Tetragonal Ni12In3Sn from first principles

This crystal was built from Ag12In3Sn (P4/mmm) by replacing Ag by Ni.

The geometry is from r2SCAN (500 eV cutoff) under symmetry constraints. Values from the hybrid HSE06 and PBEsol follow a separate relaxation.

Computing times, on virtual CPUs of a shared AMD EPYC server
Method | k-points | One run
r2SCAN | 8×8×2 | 1.7 min on 2 CPUs
PBEsol | 8×8×2 | 1.8 min on 1 CPU
r2SCAN+rVV10 | 8×8×2 | 70 s on 2 CPUs
HSEsol | 8×8×2 | 63 s on 16 CPUs
HSE06 | 8×8×2 | 60 s on 16 CPUs
One run is the wall time to compute the 16-atom cell from scratch, at fixed geometry with those k-points, plus any analysis of its bands, orbitals and charges, which differs between methods.

r2SCAN tends to overstate a metal's moments. HSE06 tends to make a metal's bands too wide and its moments too large, so a GGA is often nearer to measurement. The density of states is a broadened average over interpolated bands, and can be 20% or more from the value at the Fermi level itself. The spins were started parallel, and another order may lie lower.

Formation energy (eV/atom): r2SCAN gives −0.060, PBEsol gives −0.103
Spin moment per atom (μB): r2SCAN gives 0.19, HSE06 gives 0.36, PBEsol gives 0.13
Volume per atom (Å³): r2SCAN gives 12.62, PBEsol gives 12.47
Density of states within 0.4 eV of E_F (states/eV per atom): r2SCAN gives 0.73, HSE06 gives 0.28, PBEsol gives 1.10
Highest phonon at Γ (cm⁻¹): PBEsol gives 258

It has no band gap in r2SCAN, and the states at the Fermi level are mainly Ni d. It has none in HSEsol or HSE06 either.

At 0 K, PBEsol finds no imaginary vibration at the zone centre.

data_Ni12In3Sn
_symmetry_space_group_name_H-M 'P4/mmm'
_symmetry_Int_Tables_number 123
_cell_length_a 3.696
_cell_length_b 3.696
_cell_length_c 14.785
_cell_angle_alpha 90
_cell_angle_beta 90
_cell_angle_gamma 90
loop_
_atom_site_label
_atom_site_fract_x
_atom_site_fract_y
_atom_site_fract_z
Ni1 0 0 0
Ni2 0 0 0.5
Ni3 0 0 0.2511
Ni4 0 0.5 0.1252
Ni5 0 0.5 0.376
In1 0.5 0.5 0
In2 0.5 0.5 0.2502
Sn1 0.5 0.5 0.5